Relaxed structures: C7H10NO5P

Hydrostatic pressure was applied to C7H10NO5P. The atoms and the lattice relaxed at each pressure.

C7H10NO5P (P-1), relaxed in r2SCAN+D3(BJ):
{"group": "P-1", "cell": {"a": 4.801, "b": 9.394, "c": 9.914, "alpha": 78.55, "beta": 76.68, "gamma": 88.1}, "sites": [["C", "2i", 0.082, 0.2394, 0.2075], ["C", "2i", 0.188, 0.7392, 0.6907], ["C", "2i", 0.2671, 0.8346, 0.5609], ["C", "2i", 0.3245, 0.3094, 0.5111], ["C", "2i", 0.3631, 0.6198, 0.7187], ["C", "2i", 0.3962, 0.4045, 0.3814], ["C", "2i", 0.4918, 0.1888, 0.5395], ["H", "2i", 0.1196, 0.4562, 0.868], ["H", "2i", 0.135, 0.9277, 0.5394], ["H", "2i", 0.1371, 0.3285, 0.5898], ["H", "2i", 0.1916, 0.0529, 0.893], ["H", "2i", 0.2647, 0.4974, 0.3559], ["H", "2i", 0.2662, 0.5731, 0.9382], ["H", "2i", 0.3299, 0.8498, 0.1788], ["H", "2i", 0.3947, 0.1151, 0.1668], ["H", "2i", 0.4338, 0.1138, 0.6395], ["H", "2i", 0.4753, 0.4511, 0.8644], ["N", "2i", 0.3031, 0.5192, 0.8538], ["O", "2i", 0.1361, 0.1562, 0.8603], ["O", "2i", 0.1835, 0.3323, 0.1043], ["O", "2i", 0.2058, 0.6431, 0.1045], ["O", "2i", 0.2086, 0.1145, 0.2401], ["O", "2i", 0.3027, 0.8941, 0.938], ["P", "2i", 0.1873, 0.8066, 0.0855]]}

C7H10NO5P (P-1), relaxed in rVV10:
{"group": "P-1", "cell": {"a": 4.859, "b": 9.45, "c": 9.901, "alpha": 79.17, "beta": 77.1, "gamma": 87.86}, "sites": [["C", "2i", 0.0849, 0.2397, 0.2084], ["C", "2i", 0.1831, 0.7387, 0.6899], ["C", "2i", 0.2614, 0.8344, 0.5608], ["C", "2i", 0.3302, 0.3093, 0.5118], ["C", "2i", 0.359, 0.6193, 0.7172], ["C", "2i", 0.401, 0.4048, 0.383], ["C", "2i", 0.4979, 0.1887, 0.5393], ["H", "2i", 0.1188, 0.4554, 0.8652], ["H", "2i", 0.1293, 0.9276, 0.5396], ["H", "2i", 0.1433, 0.3279, 0.5906], ["H", "2i", 0.18, 0.0496, 0.8874], ["H", "2i", 0.264, 0.5721, 0.9381], ["H", "2i", 0.2692, 0.4977, 0.3582], ["H", "2i", 0.3522, 0.8495, 0.1766], ["H", "2i", 0.4004, 0.1156, 0.168], ["H", "2i", 0.4401, 0.1133, 0.6386], ["H", "2i", 0.4737, 0.4501, 0.8623], ["N", "2i", 0.3007, 0.5183, 0.8522], ["O", "2i", 0.1244, 0.1523, 0.8511], ["O", "2i", 0.1839, 0.3314, 0.1042], ["O", "2i", 0.2083, 0.6421, 0.107], ["O", "2i", 0.215, 0.1148, 0.2417], ["O", "2i", 0.2976, 0.8924, 0.9373], ["P", "2i", 0.1951, 0.8069, 0.0875]]}

C7H10NO5P (P-1), relaxed in r2SCAN+D3(BJ)-ATM:
{"group": "P-1", "cell": {"a": 4.814, "b": 9.423, "c": 9.96, "alpha": 78.31, "beta": 76.5, "gamma": 87.93}, "sites": [["C", "2i", 0.082, 0.2397, 0.2075], ["C", "2i", 0.1878, 0.739, 0.6909], ["C", "2i", 0.2667, 0.8342, 0.5612], ["C", "2i", 0.3254, 0.3095, 0.5105], ["C", "2i", 0.363, 0.6199, 0.719], ["C", "2i", 0.3966, 0.4044, 0.3809], ["C", "2i", 0.4926, 0.1891, 0.539], ["H", "2i", 0.1205, 0.4564, 0.8685], ["H", "2i", 0.1345, 0.9271, 0.5397], ["H", "2i", 0.1384, 0.3286, 0.5891], ["H", "2i", 0.1912, 0.0533, 0.8932], ["H", "2i", 0.265, 0.497, 0.3554], ["H", "2i", 0.2658, 0.573, 0.9379], ["H", "2i", 0.3291, 0.8487, 0.1774], ["H", "2i", 0.3945, 0.1155, 0.1671], ["H", "2i", 0.4349, 0.1143, 0.639], ["H", "2i", 0.4755, 0.4516, 0.8646], ["N", "2i", 0.3033, 0.5194, 0.854], ["O", "2i", 0.136, 0.1565, 0.861], ["O", "2i", 0.1832, 0.3325, 0.1044], ["O", "2i", 0.2051, 0.643, 0.1035], ["O", "2i", 0.2086, 0.115, 0.2401], ["O", "2i", 0.3023, 0.8939, 0.9375], ["P", "2i", 0.1868, 0.8061, 0.0846]]}

C7H10NO5P (P-1), relaxed in HSE06+D3(BJ):
{"group": "P-1", "cell": {"a": 4.835, "b": 9.415, "c": 10.066, "alpha": 99.65, "beta": 103.63, "gamma": 93.48}, "sites": [["C", "2i", 0.0351, 0.8033, 0.5327], ["C", "2i", 0.0818, 0.3832, 0.7225], ["C", "2i", 0.1253, 0.7353, 0.3056], ["C", "2i", 0.1652, 0.3162, 0.4958], ["C", "2i", 0.1781, 0.8281, 0.4337], ["C", "2i", 0.2247, 0.4089, 0.6237], ["C", "2i", 0.2946, 0.7595, 0.2048], ["H", "2i", 0.0054, 0.4548, 0.1307], ["H", "2i", 0.0592, 0.9548, 0.8858], ["H", "2i", 0.0787, 0.8761, 0.6318], ["H", "2i", 0.1975, 0.4269, 0.938], ["H", "2i", 0.2766, 0.3363, 0.4183], ["H", "2i", 0.3356, 0.9205, 0.4547], ["H", "2i", 0.3444, 0.5481, 0.8658], ["H", "2i", 0.3851, 0.5011, 0.6488], ["H", "2i", 0.4247, 0.1173, 0.8334], ["H", "2i", 0.4701, 0.8428, 0.834], ["N", "2i", 0.158, 0.4815, 0.8552], ["O", "2i", 0.0345, 0.1468, 0.1515], ["O", "2i", 0.2285, 0.11, 0.9379], ["O", "2i", 0.2848, 0.6704, 0.1011], ["O", "2i", 0.3037, 0.3576, 0.1032], ["O", "2i", 0.4614, 0.8817, 0.2386], ["P", "2i", 0.2788, 0.1945, 0.0847]]}

C7H10NO5P (P-1), at 2 GPa, relaxed in r2SCAN+D3(BJ) (doubtful: two programs disagree under rVV10):
{"group": "P-1", "cell": {"a": 4.647, "b": 9.306, "c": 9.402, "alpha": 77.89, "beta": 78.25, "gamma": 89.91}, "sites": [["C", "2i", 0.0689, 0.2376, 0.2222], ["C", "2i", 0.205, 0.7423, 0.6735], ["C", "2i", 0.2951, 0.8426, 0.5391], ["C", "2i", 0.2974, 0.3036, 0.5321], ["C", "2i", 0.3736, 0.6195, 0.7045], ["C", "2i", 0.3816, 0.4041, 0.398], ["C", "2i", 0.4568, 0.1788, 0.5624], ["H", "2i", 0.1055, 0.3217, 0.6122], ["H", "2i", 0.1074, 0.4555, 0.8608], ["H", "2i", 0.1689, 0.9384, 0.5139], ["H", "2i", 0.2145, 0.06, 0.9027], ["H", "2i", 0.2558, 0.5001, 0.3703], ["H", "2i", 0.276, 0.5701, 0.9337], ["H", "2i", 0.2958, 0.8604, 0.1895], ["H", "2i", 0.3765, 0.1107, 0.1796], ["H", "2i", 0.3868, 0.0982, 0.6644], ["H", "2i", 0.4734, 0.4446, 0.8595], ["N", "2i", 0.304, 0.5164, 0.8462], ["O", "2i", 0.155, 0.1656, 0.882], ["O", "2i", 0.1808, 0.3338, 0.1158], ["O", "2i", 0.1878, 0.1093, 0.2559], ["O", "2i", 0.2167, 0.6452, 0.1063], ["O", "2i", 0.3216, 0.9003, 0.9294], ["P", "2i", 0.1839, 0.8094, 0.0817]]}

C7H10NO5P (P-1), at 2 GPa, relaxed in rVV10 (doubtful: two programs disagree under rVV10):
{"group": "P-1", "cell": {"a": 4.708, "b": 9.344, "c": 9.43, "alpha": 78.83, "beta": 78.51, "gamma": 89.77}, "sites": [["C", "2i", 0.0705, 0.2374, 0.2213], ["C", "2i", 0.2015, 0.7417, 0.6749], ["C", "2i", 0.2909, 0.8414, 0.5416], ["C", "2i", 0.3016, 0.305, 0.5296], ["C", "2i", 0.3705, 0.6191, 0.7051], ["C", "2i", 0.3853, 0.405, 0.3968], ["C", "2i", 0.4615, 0.1806, 0.559], ["H", "2i", 0.1066, 0.4557, 0.8591], ["H", "2i", 0.1102, 0.3234, 0.6093], ["H", "2i", 0.1648, 0.9371, 0.5169], ["H", "2i", 0.207, 0.0579, 0.8992], ["H", "2i", 0.2593, 0.5009, 0.3698], ["H", "2i", 0.2744, 0.5703, 0.9349], ["H", "2i", 0.3095, 0.8605, 0.1913], ["H", "2i", 0.3805, 0.1107, 0.1787], ["H", "2i", 0.3918, 0.1006, 0.66], ["H", "2i", 0.4709, 0.444, 0.8583], ["N", "2i", 0.3018, 0.5162, 0.8459], ["O", "2i", 0.1492, 0.1639, 0.874], ["O", "2i", 0.1807, 0.3324, 0.1147], ["O", "2i", 0.1923, 0.1089, 0.2553], ["O", "2i", 0.219, 0.6438, 0.1085], ["O", "2i", 0.3181, 0.8985, 0.931], ["P", "2i", 0.189, 0.8093, 0.0849]]}

C7H10NO5P (P-1), at 2 GPa, relaxed in r2SCAN+D3(BJ)-ATM:
{"group": "P-1", "cell": {"a": 4.657, "b": 9.319, "c": 9.441, "alpha": 77.8, "beta": 78.09, "gamma": 89.83}, "sites": [["C", "2i", 0.0688, 0.2376, 0.2219], ["C", "2i", 0.2049, 0.7422, 0.6741], ["C", "2i", 0.2947, 0.8422, 0.5397], ["C", "2i", 0.2981, 0.3039, 0.5312], ["C", "2i", 0.3736, 0.6196, 0.7052], ["C", "2i", 0.3819, 0.4041, 0.3971], ["C", "2i", 0.4576, 0.1794, 0.5616], ["H", "2i", 0.1066, 0.3221, 0.6112], ["H", "2i", 0.1084, 0.4556, 0.8614], ["H", "2i", 0.1685, 0.9378, 0.5145], ["H", "2i", 0.2137, 0.0601, 0.9025], ["H", "2i", 0.2561, 0.4999, 0.3694], ["H", "2i", 0.2758, 0.5704, 0.9337], ["H", "2i", 0.2965, 0.8595, 0.1887], ["H", "2i", 0.3762, 0.1108, 0.1795], ["H", "2i", 0.3881, 0.0991, 0.6637], ["H", "2i", 0.4736, 0.4451, 0.8599], ["N", "2i", 0.3043, 0.5166, 0.8467], ["O", "2i", 0.1543, 0.1656, 0.8815], ["O", "2i", 0.1806, 0.3338, 0.1156], ["O", "2i", 0.1878, 0.1095, 0.2557], ["O", "2i", 0.2162, 0.6451, 0.1057], ["O", "2i", 0.3214, 0.9002, 0.9295], ["P", "2i", 0.184, 0.8091, 0.0814]]}

C7H10NO5P (P-1), at 2 GPa, relaxed in HSE06+D3(BJ):
{"group": "P-1", "cell": {"a": 4.667, "b": 9.288, "c": 9.51, "alpha": 77.97, "beta": 77.69, "gamma": 89.24}, "sites": [["C", "2i", 0.0712, 0.237, 0.2204], ["C", "2i", 0.2024, 0.7411, 0.676], ["C", "2i", 0.2909, 0.8397, 0.5425], ["C", "2i", 0.3005, 0.3073, 0.5273], ["C", "2i", 0.3719, 0.6185, 0.7074], ["C", "2i", 0.3834, 0.4062, 0.394], ["C", "2i", 0.4615, 0.1831, 0.558], ["H", "2i", 0.1084, 0.3263, 0.6066], ["H", "2i", 0.1102, 0.4553, 0.862], ["H", "2i", 0.1639, 0.9356, 0.5174], ["H", "2i", 0.2078, 0.0573, 0.9], ["H", "2i", 0.2564, 0.502, 0.3663], ["H", "2i", 0.2726, 0.5709, 0.9338], ["H", "2i", 0.3083, 0.8567, 0.187], ["H", "2i", 0.3803, 0.1106, 0.1788], ["H", "2i", 0.393, 0.1042, 0.66], ["H", "2i", 0.4747, 0.4457, 0.8607], ["N", "2i", 0.3038, 0.5167, 0.8474], ["O", "2i", 0.1484, 0.1628, 0.8754], ["O", "2i", 0.1791, 0.3316, 0.1142], ["O", "2i", 0.1926, 0.1099, 0.2544], ["O", "2i", 0.2157, 0.644, 0.1053], ["O", "2i", 0.3185, 0.8988, 0.9314], ["P", "2i", 0.1869, 0.8084, 0.0827]]}
